Relaxed structures: TaW4Mo3

In TaW4Mo3, every Mo atom was replaced by Ti, Nb or Ru. Each began in the structure of TaW4Mo3, and the atoms and the lattice relaxed within its symmetry.

TaW4Mo3 (Cmmm), relaxed in PW91 (VASP):
{"group": "Cmmm", "cell": {"a": 3.192, "b": 4.526, "c": 17.985}, "sites": [["Mo", "2d", 0, 0, 0.5], ["Mo", "4l", 0, 0.5, 0.1283], ["Ta", "2a", 0, 0, 0], ["W", "4k", 0, 0, 0.2517], ["W", "4l", 0, 0.5, 0.3759]]}

TaW4Mo3 (Cmmm), relaxed in revTPSS (VASP):
{"group": "Cmmm", "cell": {"a": 3.16, "b": 4.478, "c": 17.822}, "sites": [["Mo", "2d", 0, 0, 0.5], ["Mo", "4l", 0, 0.5, 0.1286], ["Ta", "2a", 0, 0, 0], ["W", "4k", 0, 0, 0.2522], ["W", "4l", 0, 0.5, 0.3757]]}

TaW4Mo3 (Cmmm), relaxed in PBE (SIESTA):
{"group": "Cmmm", "cell": {"a": 3.197, "b": 4.534, "c": 18.006}, "sites": [["Mo", "2d", 0, 0, 0.5], ["Mo", "4l", 0, 0.5, 0.1279], ["Ta", "2a", 0, 0, 0], ["W", "4k", 0, 0, 0.2513], ["W", "4l", 0, 0.5, 0.3759]]}

TaW4Ti3 (Cmmm), relaxed in PBEsol (Quantum ESPRESSO):
{"group": "Cmmm", "cell": {"a": 3.147, "b": 4.517, "c": 17.997}, "sites": [["Ta", "2a", 0, 0, 0], ["Ti", "2d", 0, 0, 0.5], ["Ti", "4l", 0, 0.5, 0.1318], ["W", "4k", 0, 0, 0.2549], ["W", "4l", 0, 0.5, 0.3763]]}

TaW4Ti3 (Cmmm), relaxed in PW91 (VASP):
{"group": "Cmmm", "cell": {"a": 3.178, "b": 4.568, "c": 18.19}, "sites": [["Ta", "2a", 0, 0, 0], ["Ti", "2d", 0, 0, 0.5], ["Ti", "4l", 0, 0.5, 0.1328], ["W", "4k", 0, 0, 0.2557], ["W", "4l", 0, 0.5, 0.3763]]}

TaW4Ti3 (Cmmm), relaxed in revTPSS (VASP):
{"group": "Cmmm", "cell": {"a": 3.14, "b": 4.514, "c": 18.002}, "sites": [["Ta", "2a", 0, 0, 0], ["Ti", "2d", 0, 0, 0.5], ["Ti", "4l", 0, 0.5, 0.1325], ["W", "4k", 0, 0, 0.2558], ["W", "4l", 0, 0.5, 0.3761]]}

TaW4Ti3 (Cmmm), relaxed in PBE (SIESTA):
{"group": "Cmmm", "cell": {"a": 3.19, "b": 4.572, "c": 18.252}, "sites": [["Ta", "2a", 0, 0, 0], ["Ti", "2d", 0, 0, 0.5], ["Ti", "4l", 0, 0.5, 0.1321], ["W", "4k", 0, 0, 0.2552], ["W", "4l", 0, 0.5, 0.3763]]}

TaW4Nb3 (Cmmm), relaxed in PBEsol (Quantum ESPRESSO):
{"group": "Cmmm", "cell": {"a": 3.194, "b": 4.538, "c": 18.18}, "sites": [["Nb", "2d", 0, 0, 0.5], ["Nb", "4l", 0, 0.5, 0.1306], ["Ta", "2a", 0, 0, 0], ["W", "4k", 0, 0, 0.2554], ["W", "4l", 0, 0.5, 0.3747]]}

TaW4Nb3 (Cmmm), relaxed in PW91 (VASP):
{"group": "Cmmm", "cell": {"a": 3.231, "b": 4.595, "c": 18.409}, "sites": [["Nb", "2d", 0, 0, 0.5], ["Nb", "4l", 0, 0.5, 0.1314], ["Ta", "2a", 0, 0, 0], ["W", "4k", 0, 0, 0.2564], ["W", "4l", 0, 0.5, 0.3745]]}

TaW4Nb3 (Cmmm), relaxed in revTPSS (VASP):
{"group": "Cmmm", "cell": {"a": 3.197, "b": 4.548, "c": 18.22}, "sites": [["Nb", "2d", 0, 0, 0.5], ["Nb", "4l", 0, 0.5, 0.1315], ["Ta", "2a", 0, 0, 0], ["W", "4k", 0, 0, 0.2567], ["W", "4l", 0, 0.5, 0.3744]]}

TaW4Nb3 (Cmmm), relaxed in PBE (SIESTA):
{"group": "Cmmm", "cell": {"a": 3.234, "b": 4.594, "c": 18.396}, "sites": [["Nb", "2d", 0, 0, 0.5], ["Nb", "4l", 0, 0.5, 0.1307], ["Ta", "2a", 0, 0, 0], ["W", "4k", 0, 0, 0.2556], ["W", "4l", 0, 0.5, 0.3748]]}

TaW4Ru3 (P4/mmm), relaxed in PBEsol (Quantum ESPRESSO):
{"group": "P4/mmm", "cell": {"a": 2.776, "c": 15.668}, "sites": [["Ru", "1b", 0, 0, 0.5], ["Ru", "2h", 0.5, 0.5, 0.1269], ["Ta", "1a", 0, 0, 0], ["W", "2g", 0, 0, 0.243], ["W", "2h", 0.5, 0.5, 0.3801]]}

TaW4Ru3 (started in P4/mmm), relaxed in PW91 (VASP):
{"group": "Cmmm", "cell": {"a": 3.965, "b": 3.967, "c": 15.831}, "sites": [["Ru", "2d", 0, 0, 0.5], ["Ru", "4l", 0, 0.5, 0.1279], ["Ta", "2a", 0, 0, 0], ["W", "4k", 0, 0, 0.2434], ["W", "4l", 0, 0.5, 0.3802]]}

TaW4Ru3 (started in P4/mmm), relaxed in revTPSS (VASP):
{"group": "Cmmm", "cell": {"a": 3.919, "b": 3.921, "c": 15.649}, "sites": [["Ru", "2d", 0, 0, 0.5], ["Ru", "4l", 0, 0.5, 0.1282], ["Ta", "2a", 0, 0, 0], ["W", "4k", 0, 0, 0.2438], ["W", "4l", 0, 0.5, 0.3802]]}

TaW4Ru3 (started in P4/mmm), relaxed in PBE (SIESTA):
{"group": "Cmmm", "cell": {"a": 3.972, "b": 3.975, "c": 15.844}, "sites": [["Ru", "2d", 0, 0, 0.5], ["Ru", "4l", 0, 0.5, 0.1271], ["Ta", "2a", 0, 0, 0], ["W", "4k", 0, 0, 0.2434], ["W", "4l", 0, 0.5, 0.38]]}

TaW4Ru3 (Cmmm), held on the lattice of TaW4Mo3, relaxed in r2SCAN (VASP):
{"group": "Cmmm", "cell": {"a": 3.182, "b": 4.514, "c": 17.927}, "sites": [["Ru", "2d", 0, 0, 0.5], ["Ru", "4l", 0, 0.5, 0.1241], ["Ta", "2a", 0, 0, 0], ["W", "4k", 0, 0, 0.2483], ["W", "4l", 0, 0.5, 0.3762]]}

TaW4Ru3 (Cmmm), held on the lattice of TaW4Mo3, relaxed in PBEsol (Quantum ESPRESSO):
{"group": "Cmmm", "cell": {"a": 3.16, "b": 4.479, "c": 17.805}, "sites": [["Ru", "2d", 0, 0, 0.5], ["Ru", "4l", 0, 0.5, 0.1244], ["Ta", "2a", 0, 0, 0], ["W", "4k", 0, 0, 0.2481], ["W", "4l", 0, 0.5, 0.3764]]}

TaW4Ru3 (Cmmm), held on the lattice of TaW4Mo3, relaxed in PW91 (VASP):
{"group": "Cmmm", "cell": {"a": 3.192, "b": 4.526, "c": 17.985}, "sites": [["Ru", "2d", 0, 0, 0.5], ["Ru", "4l", 0, 0.5, 0.125], ["Ta", "2a", 0, 0, 0], ["W", "4k", 0, 0, 0.2488], ["W", "4l", 0, 0.5, 0.3763]]}

TaW4Ru3 (Cmmm), held on the lattice of TaW4Mo3, relaxed in revTPSS (VASP):
{"group": "Cmmm", "cell": {"a": 3.16, "b": 4.478, "c": 17.823}, "sites": [["Ru", "2d", 0, 0, 0.5], ["Ru", "4l", 0, 0.5, 0.1256], ["Ta", "2a", 0, 0, 0], ["W", "4k", 0, 0, 0.2491], ["W", "4l", 0, 0.5, 0.3765]]}

TaW4Ru3 (Cmmm), held on the lattice of TaW4Mo3, relaxed in PBE (SIESTA):
{"group": "Cmmm", "cell": {"a": 3.197, "b": 4.534, "c": 18.006}, "sites": [["Ru", "2d", 0, 0, 0.5], ["Ru", "4l", 0, 0.5, 0.1243], ["Ta", "2a", 0, 0, 0], ["W", "4k", 0, 0, 0.2484], ["W", "4l", 0, 0.5, 0.3762]]}
